Relaxed structures: Ta2Ti2Cu3

In Ta2Ti2Cu3, every Ta atom was replaced by V, Nb, Hf or W. Each began in the structure of Ta2Ti2Cu3, and the atoms and the lattice relaxed within its symmetry.

Ta2Ti2Cu3 (P3m1), relaxed in HISS:
{"group": "P3m1", "cell": {"a": 4.944, "c": 4.922}, "sites": [["Cu", "3d", 0.0009, 0.5005, 0.4984], ["Ta", "1a", 0, 0, 0.763], ["Ta", "1b", "1/3", "2/3", 0.9976], ["Ti", "1a", 0, 0, 0.2402], ["Ti", "1c", "2/3", "1/3", 0.0039]]}

Ti2V2Cu3 (P3m1), relaxed in PBEsol:
{"group": "P3m1", "cell": {"a": 4.752, "c": 4.703}, "sites": [["Cu", "3d", 0.0022, 0.5011, 0.5016], ["Ti", "1a", 0, 0, 0.237], ["Ti", "1c", "2/3", "1/3", 0.9942], ["V", "1a", 0, 0, 0.7725], ["V", "1b", "1/3", "2/3", 0.9916]]}

Ti2V2Cu3 (P3m1), relaxed in HSE06:
{"group": "P3m1", "cell": {"a": 4.836, "c": 4.671}, "sites": [["Cu", "3d", 0.0024, 0.5012, 0.5015], ["Ti", "1a", 0, 0, 0.2322], ["Ti", "1c", "2/3", "1/3", 0.9962], ["V", "1a", 0, 0, 0.7764], ["V", "1b", "1/3", "2/3", 0.9907]]}

Ti2V2Cu3 (P3m1), relaxed in HISS:
{"group": "P3m1", "cell": {"a": 4.834, "c": 4.699}, "sites": [["Cu", "3d", 0.0024, 0.5012, 0.5013], ["Ti", "1a", 0, 0, 0.234], ["Ti", "1c", "2/3", "1/3", 0.9968], ["V", "1a", 0, 0, 0.7744], ["V", "1b", "1/3", "2/3", 0.9909]]}

Ti2Nb2Cu3 (P3m1), relaxed in PBEsol:
{"group": "P3m1", "cell": {"a": 4.862, "c": 4.928}, "sites": [["Cu", "3d", 0.0001, 0.5, 0.498], ["Nb", "1a", 0, 0, 0.7633], ["Nb", "1b", "1/3", "2/3", 0.9974], ["Ti", "1a", 0, 0, 0.2421], ["Ti", "1c", "2/3", "1/3", 0.0033]]}

Ti2Nb2Cu3 (P3m1), relaxed in HSE06:
{"group": "P3m1", "cell": {"a": 4.935, "c": 4.939}, "sites": [["Cu", "3d", 0.0003, 0.5001, 0.4979], ["Nb", "1a", 0, 0, 0.7665], ["Nb", "1b", "1/3", "2/3", 0.9958], ["Ti", "1a", 0, 0, 0.2385], ["Ti", "1c", "2/3", "1/3", 0.0053]]}

Ti2Nb2Cu3 (P3m1), relaxed in HISS:
{"group": "P3m1", "cell": {"a": 4.951, "c": 4.904}, "sites": [["Cu", "3d", 0.0003, 0.5001, 0.498], ["Nb", "1a", 0, 0, 0.7661], ["Nb", "1b", "1/3", "2/3", 0.9968], ["Ti", "1a", 0, 0, 0.2374], ["Ti", "1c", "2/3", "1/3", 0.0058]]}

Hf2Ti2Cu3 (P3m1), relaxed in PBEsol:
{"group": "P3m1", "cell": {"a": 4.93, "c": 5.125}, "sites": [["Cu", "3d", 0.5012, 0.0023, 0.4963], ["Hf", "1a", 0, 0, 0.7493], ["Hf", "1b", "1/3", "2/3", 0.0112], ["Ti", "1a", 0, 0, 0.2393], ["Ti", "1c", "2/3", "1/3", 0.0112]]}

Hf2Ti2Cu3 (P3m1), relaxed in HSE06:
{"group": "P3m1", "cell": {"a": 5.018, "c": 5.193}, "sites": [["Cu", "3d", 0.5015, 0.0031, 0.4962], ["Hf", "1a", 0, 0, 0.7523], ["Hf", "1b", "1/3", "2/3", 0.012], ["Ti", "1a", 0, 0, 0.2359], ["Ti", "1c", "2/3", "1/3", 0.0114]]}

Hf2Ti2Cu3 (P3m1), relaxed in HISS:
{"group": "P3m1", "cell": {"a": 5.036, "c": 5.157}, "sites": [["Cu", "3d", 0.5017, 0.0033, 0.4964], ["Hf", "1a", 0, 0, 0.7527], ["Hf", "1b", "1/3", "2/3", 0.0117], ["Ti", "1a", 0, 0, 0.2353], ["Ti", "1c", "2/3", "1/3", 0.0109]]}

Ti2W2Cu3 (P3m1), relaxed in PBEsol:
{"group": "P3m1", "cell": {"a": 4.759, "c": 4.899}, "sites": [["Cu", "3d", 0.0015, 0.5008, 0.4969], ["Ti", "1a", 0, 0, 0.2591], ["Ti", "1c", "2/3", "1/3", 0.9886], ["W", "1a", 0, 0, 0.7833], ["W", "1b", "1/3", "2/3", 0.9783]]}

Ti2W2Cu3 (P3m1), relaxed in HSE06:
{"group": "P3m1", "cell": {"a": 4.771, "c": 5.007}, "sites": [["Cu", "3d", 0.0017, 0.5008, 0.4957], ["Ti", "1a", 0, 0, 0.263], ["Ti", "1c", "2/3", "1/3", 0.985], ["W", "1a", 0, 0, 0.7957], ["W", "1b", "1/3", "2/3", 0.9692]]}

Ti2W2Cu3 (P3m1), relaxed in HISS:
{"group": "P3m1", "cell": {"a": 4.76, "c": 5.005}, "sites": [["Cu", "3d", 0.002, 0.501, 0.4954], ["Ti", "1a", 0, 0, 0.2623], ["Ti", "1c", "2/3", "1/3", 0.9851], ["W", "1a", 0, 0, 0.7978], ["W", "1b", "1/3", "2/3", 0.9686]]}

Ti2W2Cu3 (P3m1), held on the lattice of Ta2Ti2Cu3, relaxed in r2SCAN:
{"group": "P3m1", "cell": {"a": 4.889, "c": 4.97}, "sites": [["Cu", "3d", 0.0022, 0.5011, 0.498], ["Ti", "1a", 0, 0, 0.2592], ["Ti", "1c", "2/3", "1/3", 0.9871], ["W", "1a", 0, 0, 0.7853], ["W", "1b", "1/3", "2/3", 0.9744]]}

Ti2W2Cu3 (P3m1), held on the lattice of Ta2Ti2Cu3, relaxed in PBEsol:
{"group": "P3m1", "cell": {"a": 4.852, "c": 4.946}, "sites": [["Cu", "3d", 0.002, 0.501, 0.498], ["Ti", "1a", 0, 0, 0.2591], ["Ti", "1c", "2/3", "1/3", 0.9872], ["W", "1a", 0, 0, 0.7839], ["W", "1b", "1/3", "2/3", 0.9758]]}

Ti2W2Cu3 (P3m1), held on the lattice of Ta2Ti2Cu3, relaxed in HSE06:
{"group": "P3m1", "cell": {"a": 4.931, "c": 4.961}, "sites": [["Cu", "3d", 0.003, 0.5015, 0.4973], ["Ti", "1a", 0, 0, 0.2596], ["Ti", "1c", "2/3", "1/3", 0.985], ["W", "1a", 0, 0, 0.7902], ["W", "1b", "1/3", "2/3", 0.9733]]}

Ti2W2Cu3 (P3m1), held on the lattice of Ta2Ti2Cu3, relaxed in HISS:
{"group": "P3m1", "cell": {"a": 4.943, "c": 4.922}, "sites": [["Cu", "3d", 0.0041, 0.5021, 0.4968], ["Ti", "1a", 0, 0, 0.2591], ["Ti", "1c", "2/3", "1/3", 0.9853], ["W", "1a", 0, 0, 0.7907], ["W", "1b", "1/3", "2/3", 0.9744]]}
